Relaxed structures: MoP2

Biaxial strain was applied to MoP2 in the (100) plane. Positive strain is tensile. The atoms and the rest of the lattice relaxed, so that the only stress is the imposed one.

MoP2 (Cmc21), relaxed in vdW-DF3-opt1 (Quantum ESPRESSO):
{"group": "Cmc2_1", "cell": {"a": 3.15, "b": 11.204, "c": 4.996}, "sites": [["Mo", "4a", 0, 0.0933, 0.4993], ["P", "4a", 0, 0.2977, 0.6981], ["P", "4a", 0, 0.4305, 0.3804]]}

MoP2 (Cmc21), -2% biaxial strain in the (100) plane, relaxed in r2SCAN (our DFT code):
{"group": "Cmc2_1", "cell": {"a": 3.206, "b": 10.974, "c": 4.9}, "sites": [["Mo", "4a", 0, 0.0925, 0.4994], ["P", "4a", 0, 0.298, 0.6992], ["P", "4a", 0, 0.43, 0.3792]]}

MoP2 (Cmc21), -2% biaxial strain in the (100) plane, relaxed in PBEsol (our DFT code):
{"group": "Cmc2_1", "cell": {"a": 3.168, "b": 10.919, "c": 4.852}, "sites": [["Mo", "4a", 0, 0.0922, 0.4975], ["P", "4a", 0, 0.2954, 0.7011], ["P", "4a", 0, 0.429, 0.3792]]}

MoP2 (Cmc21), -2% biaxial strain in the (100) plane, relaxed in LDA (VASP):
{"group": "Cmc2_1", "cell": {"a": 3.16, "b": 10.885, "c": 4.842}, "sites": [["Mo", "4a", 0, 0.0922, 0.4978], ["P", "4a", 0, 0.2957, 0.7011], ["P", "4a", 0, 0.429, 0.379]]}

MoP2 (Cmc21), -2% biaxial strain in the (100) plane, relaxed in vdW-DF3-opt1 (Quantum ESPRESSO):
{"group": "Cmc2_1", "cell": {"a": 3.194, "b": 10.98, "c": 4.896}, "sites": [["Mo", "4a", 0, 0.0923, 0.4983], ["P", "4a", 0, 0.2964, 0.7007], ["P", "4a", 0, 0.4294, 0.3788]]}

MoP2 (Cmc21), -2% biaxial strain in the (100) plane, relaxed in r2SCAN+rVV10 (our DFT code):
{"group": "Cmc2_1", "cell": {"a": 3.197, "b": 10.957, "c": 4.888}, "sites": [["Mo", "4a", 0, 0.0925, 0.4991], ["P", "4a", 0, 0.2976, 0.6995], ["P", "4a", 0, 0.4298, 0.3792]]}

MoP2 (Cmc21), -2% biaxial strain in the (100) plane, relaxed in HSE06 (our DFT code):
{"group": "Cmc2_1", "cell": {"a": 3.17, "b": 10.902, "c": 4.863}, "sites": [["Mo", "4a", 0, 0.0925, 0.4986], ["P", "4a", 0, 0.2971, 0.7001], ["P", "4a", 0, 0.4298, 0.3791]]}

MoP2 (Cmc21), -1% biaxial strain in the (100) plane, relaxed in r2SCAN (our DFT code):
{"group": "Cmc2_1", "cell": {"a": 3.182, "b": 11.086, "c": 4.95}, "sites": [["Mo", "4a", 0, 0.093, 0.4997], ["P", "4a", 0, 0.2987, 0.698], ["P", "4a", 0, 0.4305, 0.3802]]}

MoP2 (Cmc21), -1% biaxial strain in the (100) plane, relaxed in PBEsol (our DFT code):
{"group": "Cmc2_1", "cell": {"a": 3.145, "b": 11.03, "c": 4.902}, "sites": [["Mo", "4a", 0, 0.0928, 0.4981], ["P", "4a", 0, 0.2961, 0.6996], ["P", "4a", 0, 0.4295, 0.3801]]}

MoP2 (Cmc21), -1% biaxial strain in the (100) plane, relaxed in LDA (VASP):
{"group": "Cmc2_1", "cell": {"a": 3.136, "b": 10.996, "c": 4.891}, "sites": [["Mo", "4a", 0, 0.0928, 0.4983], ["P", "4a", 0, 0.2963, 0.6996], ["P", "4a", 0, 0.4296, 0.3799]]}

MoP2 (Cmc21), -1% biaxial strain in the (100) plane, relaxed in vdW-DF3-opt1 (Quantum ESPRESSO):
{"group": "Cmc2_1", "cell": {"a": 3.171, "b": 11.092, "c": 4.946}, "sites": [["Mo", "4a", 0, 0.0929, 0.4988], ["P", "4a", 0, 0.297, 0.6993], ["P", "4a", 0, 0.4299, 0.3797]]}

MoP2 (Cmc21), -1% biaxial strain in the (100) plane, relaxed in r2SCAN+rVV10 (our DFT code):
{"group": "Cmc2_1", "cell": {"a": 3.175, "b": 11.069, "c": 4.938}, "sites": [["Mo", "4a", 0, 0.093, 0.4995], ["P", "4a", 0, 0.2983, 0.6982], ["P", "4a", 0, 0.4303, 0.3802]]}

MoP2 (Cmc21), -1% biaxial strain in the (100) plane, relaxed in HSE06 (our DFT code):
{"group": "Cmc2_1", "cell": {"a": 3.149, "b": 11.014, "c": 4.912}, "sites": [["Mo", "4a", 0, 0.0929, 0.4991], ["P", "4a", 0, 0.2977, 0.6987], ["P", "4a", 0, 0.4303, 0.38]]}

MoP2 (Cmc21), +1% biaxial strain in the (100) plane, relaxed in r2SCAN (our DFT code):
{"group": "Cmc2_1", "cell": {"a": 3.144, "b": 11.31, "c": 5.05}, "sites": [["Mo", "4a", 0, 0.0937, 0.5004], ["P", "4a", 0, 0.3004, 0.6959], ["P", "4a", 0, 0.4316, 0.3815]]}

MoP2 (Cmc21), +1% biaxial strain in the (100) plane, relaxed in PBEsol (our DFT code):
{"group": "Cmc2_1", "cell": {"a": 3.105, "b": 11.253, "c": 5.001}, "sites": [["Mo", "4a", 0, 0.0937, 0.4991], ["P", "4a", 0, 0.2975, 0.6973], ["P", "4a", 0, 0.4306, 0.3814]]}

MoP2 (Cmc21), +1% biaxial strain in the (100) plane, relaxed in LDA (VASP):
{"group": "Cmc2_1", "cell": {"a": 3.096, "b": 11.218, "c": 4.99}, "sites": [["Mo", "4a", 0, 0.0937, 0.4993], ["P", "4a", 0, 0.2977, 0.6973], ["P", "4a", 0, 0.4307, 0.3812]]}

MoP2 (Cmc21), +1% biaxial strain in the (100) plane, relaxed in vdW-DF3-opt1 (Quantum ESPRESSO):
{"group": "Cmc2_1", "cell": {"a": 3.131, "b": 11.316, "c": 5.046}, "sites": [["Mo", "4a", 0, 0.0937, 0.4997], ["P", "4a", 0, 0.2985, 0.6971], ["P", "4a", 0, 0.431, 0.3811]]}

MoP2 (Cmc21), +1% biaxial strain in the (100) plane, relaxed in r2SCAN+rVV10 (our DFT code):
{"group": "Cmc2_1", "cell": {"a": 3.136, "b": 11.293, "c": 5.038}, "sites": [["Mo", "4a", 0, 0.0937, 0.5002], ["P", "4a", 0, 0.2999, 0.6961], ["P", "4a", 0, 0.4314, 0.3815]]}

MoP2 (Cmc21), +1% biaxial strain in the (100) plane, relaxed in HSE06 (our DFT code):
{"group": "Cmc2_1", "cell": {"a": 3.111, "b": 11.236, "c": 5.011}, "sites": [["Mo", "4a", 0, 0.0935, 0.4998], ["P", "4a", 0, 0.2993, 0.6965], ["P", "4a", 0, 0.4315, 0.3815]]}

MoP2 (Cmc21), +2% biaxial strain in the (100) plane, relaxed in r2SCAN (our DFT code):
{"group": "Cmc2_1", "cell": {"a": 3.127, "b": 11.422, "c": 5.1}, "sites": [["Mo", "4a", 0, 0.0939, 0.5006], ["P", "4a", 0, 0.3013, 0.6952], ["P", "4a", 0, 0.4321, 0.382]]}

MoP2 (Cmc21), +2% biaxial strain in the (100) plane, relaxed in PBEsol (our DFT code):
{"group": "Cmc2_1", "cell": {"a": 3.087, "b": 11.364, "c": 5.05}, "sites": [["Mo", "4a", 0, 0.0941, 0.4995], ["P", "4a", 0, 0.2983, 0.6963], ["P", "4a", 0, 0.4312, 0.382]]}

MoP2 (Cmc21), +2% biaxial strain in the (100) plane, relaxed in LDA (VASP):
{"group": "Cmc2_1", "cell": {"a": 3.077, "b": 11.329, "c": 5.04}, "sites": [["Mo", "4a", 0, 0.0941, 0.4997], ["P", "4a", 0, 0.2985, 0.6963], ["P", "4a", 0, 0.4313, 0.3818]]}

MoP2 (Cmc21), +2% biaxial strain in the (100) plane, relaxed in vdW-DF3-opt1 (Quantum ESPRESSO):
{"group": "Cmc2_1", "cell": {"a": 3.113, "b": 11.428, "c": 5.096}, "sites": [["Mo", "4a", 0, 0.0941, 0.5], ["P", "4a", 0, 0.2993, 0.6962], ["P", "4a", 0, 0.4316, 0.3816]]}

MoP2 (Cmc21), +2% biaxial strain in the (100) plane, relaxed in r2SCAN+rVV10 (our DFT code):
{"group": "Cmc2_1", "cell": {"a": 3.119, "b": 11.404, "c": 5.087}, "sites": [["Mo", "4a", 0, 0.0939, 0.5005], ["P", "4a", 0, 0.3008, 0.6953], ["P", "4a", 0, 0.4319, 0.3821]]}

MoP2 (Cmc21), +2% biaxial strain in the (100) plane, relaxed in HSE06 (our DFT code):
{"group": "Cmc2_1", "cell": {"a": 3.095, "b": 11.347, "c": 5.061}, "sites": [["Mo", "4a", 0, 0.0937, 0.5001], ["P", "4a", 0, 0.3003, 0.6957], ["P", "4a", 0, 0.432, 0.382]]}

MoP2 (Cmc21), +2% biaxial strain in the (100) plane, other dimensions held, relaxed in r2SCAN (our DFT code):
{"group": "Cmc2_1", "cell": {"a": 3.162, "b": 11.422, "c": 5.1}, "sites": [["Mo", "4a", 0, 0.0938, 0.5006], ["P", "4a", 0, 0.3016, 0.6955], ["P", "4a", 0, 0.4324, 0.3816]]}

MoP2 (Cmc21), +2% biaxial strain in the (100) plane, other dimensions held, relaxed in PBEsol (our DFT code):
{"group": "Cmc2_1", "cell": {"a": 3.124, "b": 11.364, "c": 5.05}, "sites": [["Mo", "4a", 0, 0.0938, 0.4997], ["P", "4a", 0, 0.2987, 0.6967], ["P", "4a", 0, 0.4315, 0.3814]]}

MoP2 (Cmc21), +2% biaxial strain in the (100) plane, other dimensions held, relaxed in LDA (VASP):
{"group": "Cmc2_1", "cell": {"a": 3.116, "b": 11.329, "c": 5.04}, "sites": [["Mo", "4a", 0, 0.0939, 0.4999], ["P", "4a", 0, 0.2989, 0.6968], ["P", "4a", 0, 0.4315, 0.3812]]}

MoP2 (Cmc21), +2% biaxial strain in the (100) plane, other dimensions held, relaxed in vdW-DF3-opt1 (Quantum ESPRESSO):
{"group": "Cmc2_1", "cell": {"a": 3.15, "b": 11.428, "c": 5.096}, "sites": [["Mo", "4a", 0, 0.0939, 0.5001], ["P", "4a", 0, 0.2996, 0.6966], ["P", "4a", 0, 0.4318, 0.3811]]}

MoP2 (Cmc21), +2% biaxial strain in the (100) plane, other dimensions held, relaxed in r2SCAN+rVV10 (our DFT code):
{"group": "Cmc2_1", "cell": {"a": 3.155, "b": 11.404, "c": 5.087}, "sites": [["Mo", "4a", 0, 0.0937, 0.5005], ["P", "4a", 0, 0.3011, 0.6957], ["P", "4a", 0, 0.4321, 0.3816]]}

MoP2 (Cmc21), +2% biaxial strain in the (100) plane, other dimensions held, relaxed in HSE06 (our DFT code):
{"group": "Cmc2_1", "cell": {"a": 3.129, "b": 11.347, "c": 5.061}, "sites": [["Mo", "4a", 0, 0.0936, 0.5002], ["P", "4a", 0, 0.3006, 0.696], ["P", "4a", 0, 0.4323, 0.3816]]}
